Relaxed structures: La2CuO4

Shear strain was applied to La2CuO4 between [100] and [001]. The strain is the decrease of the right angle between them, in hundredths of a radian. Indices refer to the conventional cell of the ordered crystal (I4/mmm). Only the atoms relaxed in the strained cells.

La2CuO4 (I4/mmm), +0.75% shear strain between [100] and [001], relaxed in PBEsol (VASP):
{"group": "C2/m", "cell": {"a": 13.076, "b": 3.962, "c": 3.962, "beta": 107.21}, "sites": [["Cu", "2a", 0, 0, 0], ["La", "4i", 0.1482, 0.5, 0.6494], ["O", "2b", 0, 0.5, 0], ["O", "2c", 0, 0, 0.5], ["O", "4i", 0.25, 0, 0.7505]]}

La2CuO4 (I4/mmm), +1.5% shear strain between [100] and [001], relaxed in PBEsol (VASP):
{"group": "C2/m", "cell": {"a": 13.047, "b": 3.962, "c": 3.962, "beta": 106.81}, "sites": [["Cu", "2a", 0, 0, 0], ["La", "4i", 0.1482, 0.5, 0.6506], ["O", "2b", 0, 0.5, 0], ["O", "2c", 0, 0, 0.5], ["O", "4i", 0.25, 0, 0.751]]}

La2CuO4 (I4/mmm), +2.25% shear strain between [100] and [001], relaxed in PBEsol (VASP):
{"group": "C2/m", "cell": {"a": 13.019, "b": 3.962, "c": 3.962, "beta": 106.42}, "sites": [["Cu", "2a", 0, 0, 0], ["La", "4i", 0.1483, 0.5, 0.6518], ["O", "2b", 0, 0.5, 0], ["O", "2c", 0, 0, 0.5], ["O", "4i", 0.25, 0, 0.7515]]}
